Relaxed structures: NaAgAs

In NaAgAs, every Ag atom was replaced by Cu or Au. Each began in the structure of NaAgAs, and the atoms and the lattice relaxed within its symmetry.

NaAgAs (P63/mmc), unstable to distortion according to a learned potential, relaxed in PBE (VASP):
{"group": "P6_3/mmc", "cell": {"a": 4.685, "c": 6.346}, "sites": [["Ag", "2c", "1/3", "2/3", 0.25], ["As", "2d", "1/3", "2/3", 0.75], ["Na", "2a", 0, 0, 0]]}

NaAgAs (P63/mmc), unstable to distortion according to a learned potential, relaxed in WC (SIESTA):
{"group": "P6_3/mmc", "cell": {"a": 4.664, "c": 6.101}, "sites": [["Ag", "2c", "1/3", "2/3", 0.25], ["As", "2d", "1/3", "2/3", 0.75], ["Na", "2a", 0, 0, 0]]}

NaCuAs (P63/mmc), relaxed in WC (SIESTA):
{"group": "P6_3/mmc", "cell": {"a": 4.04, "c": 8.537}, "sites": [["As", "2d", "1/3", "2/3", 0.75], ["Cu", "2c", "1/3", "2/3", 0.25], ["Na", "2a", 0, 0, 0]]}

NaAuAs (P63/mmc), unstable to distortion according to a learned potential, relaxed in PBE (VASP):
{"group": "P6_3/mmc", "cell": {"a": 4.345, "c": 8.675}, "sites": [["As", "2d", "1/3", "2/3", 0.75], ["Au", "2c", "1/3", "2/3", 0.25], ["Na", "2a", 0, 0, 0]]}

NaAuAs (P63/mmc), unstable to distortion according to a learned potential, relaxed in WC (SIESTA):
{"group": "P6_3/mmc", "cell": {"a": 4.359, "c": 8.149}, "sites": [["As", "2d", "1/3", "2/3", 0.75], ["Au", "2c", "1/3", "2/3", 0.25], ["Na", "2a", 0, 0, 0]]}

NaCuAs (P63/mmc), held on the lattice of NaAgAs, relaxed in r2SCAN (VASP):
{"group": "P6_3/mmc", "cell": {"a": 4.636, "c": 6.256}, "sites": [["As", "2d", "1/3", "2/3", 0.75], ["Cu", "2c", "1/3", "2/3", 0.25], ["Na", "2a", 0, 0, 0]]}

NaCuAs (P63/mmc), held on the lattice of NaAgAs, relaxed in PBE (VASP):
{"group": "P6_3/mmc", "cell": {"a": 4.685, "c": 6.347}, "sites": [["As", "2d", "1/3", "2/3", 0.75], ["Cu", "2c", "1/3", "2/3", 0.25], ["Na", "2a", 0, 0, 0]]}

NaCuAs (P63/mmc), held on the lattice of NaAgAs, relaxed in WC (SIESTA):
{"group": "P6_3/mmc", "cell": {"a": 4.664, "c": 6.101}, "sites": [["As", "2d", "1/3", "2/3", 0.75], ["Cu", "2c", "1/3", "2/3", 0.25], ["Na", "2a", 0, 0, 0]]}
